Relaxed structures: CdIn2Se4

A uniaxial stress strained CdIn2Se4 along [111]. Positive strain is tensile. Indices refer to the conventional cell of the ordered crystal (Fd-3m). The atoms and the rest of the lattice relaxed, so that the only stress is the imposed one.

CdIn2Se4 (Fd-3m), +0.8% uniaxial strain along [111], relaxed in PBE (VASP):
{"group": "R-3m", "cell": {"a": 8.169, "c": 20.21}, "sites": [["Cd", "6c", 0, 0, 0.3744], ["In", "3a", 0, 0, 0], ["In", "9d", 0, 0.5, 0.5], ["Se", "6c", 0, 0, 0.2404], ["Se", "18h", 0.0255, 0.5127, 0.7531]]}

CdIn2Se4 (Fd-3m), +1.6% uniaxial strain along [111], relaxed in PBE (VASP):
{"group": "R-3m", "cell": {"a": 8.152, "c": 20.37}, "sites": [["Cd", "6c", 0, 0, 0.1261], ["In", "3b", 0, 0, 0.5], ["In", "9e", 0, 0.5, 0], ["Se", "6c", 0, 0, 0.2598], ["Se", "18h", 0.0255, 0.5128, 0.2531]]}

CdIn2Se4 (Fd-3m), +2.4% uniaxial strain along [111], relaxed in PBE (VASP):
{"group": "R-3m", "cell": {"a": 8.136, "c": 20.53}, "sites": [["Cd", "6c", 0, 0, 0.1267], ["In", "3b", 0, 0, 0.5], ["In", "9e", 0, 0.5, 0], ["Se", "6c", 0, 0, 0.26], ["Se", "18h", 0.0256, 0.5128, 0.253]]}

CdIn2Se4 (Fd-3m), +2.4% uniaxial strain along [111], other dimensions held, relaxed in PBE (VASP):
{"group": "R-3m", "cell": {"a": 8.185, "c": 20.53}, "sites": [["Cd", "6c", 0, 0, 0.1262], ["In", "3b", 0, 0, 0.5], ["In", "9e", 0, 0.5, 0], ["Se", "6c", 0, 0, 0.2601], ["Se", "18h", 0.0261, 0.513, 0.2531]]}
